Relaxed structures: Cr2Ta2C3

In Cr2Ta2C3, every Cr atom was replaced by Ti, Mo or W. Each began in the structure of Cr2Ta2C3, and the atoms and the lattice relaxed within its symmetry.

Ti2Ta2C3 (C2/m), relaxed in HSE06:
{"group": "C2/m", "cell": {"a": 10.352, "b": 3.105, "c": 5.301, "beta": 102.15}, "sites": [["C", "2a", 0, 0, 0], ["C", "4i", 0.2495, 0, 0.7468], ["Ta", "4i", 0.1225, 0.5, 0.8798], ["Ti", "4i", 0.1382, 0, 0.3641]]}

Mo2Ta2C3 (C2/m), relaxed in HSE06:
{"group": "C2/m", "cell": {"a": 10.244, "b": 3.083, "c": 5.341, "beta": 102.15}, "sites": [["C", "2a", 0, 0, 0], ["C", "4i", 0.2496, 0.5, 0.2443], ["Mo", "4i", 0.1394, 0, 0.3668], ["Ta", "4i", 0.1223, 0.5, 0.8708]]}

Ti2Ta2C3 (C2/m), held on the lattice of Cr2Ta2C3, relaxed in r2SCAN:
{"group": "C2/m", "cell": {"a": 10.329, "b": 3.019, "c": 5.148, "beta": 109.44}, "sites": [["C", "2a", 0, 0, 0], ["C", "4i", 0.2471, 0, 0.7573], ["Ta", "4i", 0.1139, 0.5, 0.844], ["Ti", "4i", 0.142, 0, 0.356]]}

Ti2Ta2C3 (C2/m), held on the lattice of Cr2Ta2C3, relaxed in PBEsol:
{"group": "C2/m", "cell": {"a": 10.286, "b": 3.001, "c": 5.117, "beta": 109.24}, "sites": [["C", "2a", 0, 0, 0], ["C", "4i", 0.2475, 0, 0.7568], ["Ta", "4i", 0.1137, 0.5, 0.8446], ["Ti", "4i", 0.1421, 0, 0.3564]]}

Ti2Ta2C3 (C2/m), held on the lattice of Cr2Ta2C3, relaxed in HSE06:
{"group": "C2/m", "cell": {"a": 10.249, "b": 3.01, "c": 5.153, "beta": 110.15}, "sites": [["C", "2a", 0, 0, 0], ["C", "4i", 0.2467, 0, 0.7561], ["Ta", "4i", 0.1137, 0.5, 0.8432], ["Ti", "4i", 0.1424, 0, 0.3547]]}
